Relaxed structures: Hg3B2O6

Sheets with different numbers of (0001) layers were taken from layered Hg3B2O6, stacked as in the bulk. Each sheet stands free in vacuum, and its atoms and in-plane lattice relaxed.

Hg3B2O6 (R-3c), relaxed in PBE+D3(BJ) (VASP):
{"group": "R-3c", "cell": {"a": 9.029, "c": 13.26}, "sites": [["B", "12c", 0, 0, 0.1119], ["Hg", "18e", 0, 0.3553, 0.75], ["O", "36f", 0.0743, 0.1762, 0.8881]]}

A sheet of Hg3B2O6 (R-3c), 1 layer, relaxed in PBE+D3(BJ) (VASP):
11
Lattice="9.217 0 0 -4.6085 7.9821 0 0 0 13.7587" pbc="T T F"
B 0 0 6.874
O 1.219 0.653 6.874
O 8.042 0.73 6.874
Hg 1.103 2.661 6.879
O -1.175 4.592 6.885
O 1.219 4.669 6.885
B 0 5.321 6.885
Hg -2.856 5.697 6.879
O 4.564 6.6 6.874
O -0.044 6.704 6.885
Hg 1.753 7.607 6.879

A sheet of Hg3B2O6 (R-3c), 2 layers, relaxed in PBE+D3(BJ) (VASP):
22
Lattice="8.9654 0 0 -4.4827 7.7642 0 0 0 15.9687" pbc="T T F"
O -1.14 4.386 6.479
O 1.255 4.584 6.479
B 0 5.176 6.473
O -0.115 6.559 6.479
Hg 1.226 2.588 6.834
Hg -2.854 5.408 6.834
Hg 1.628 7.532 6.834
B 0 0 7.098
O 1.258 0.574 7.106
O 7.839 0.802 7.106
O 4.351 6.388 7.106
O 5.609 1.786 8.863
O 3.225 2.014 8.863
B 4.483 2.588 8.871
O 4.614 3.964 8.863
Hg 3.256 0 9.135
Hg -1.628 2.82 9.135
Hg 2.854 4.944 9.135
O 0.115 3.794 9.49
B 0 5.176 9.496
O -1.255 5.768 9.49
O 1.14 5.967 9.49
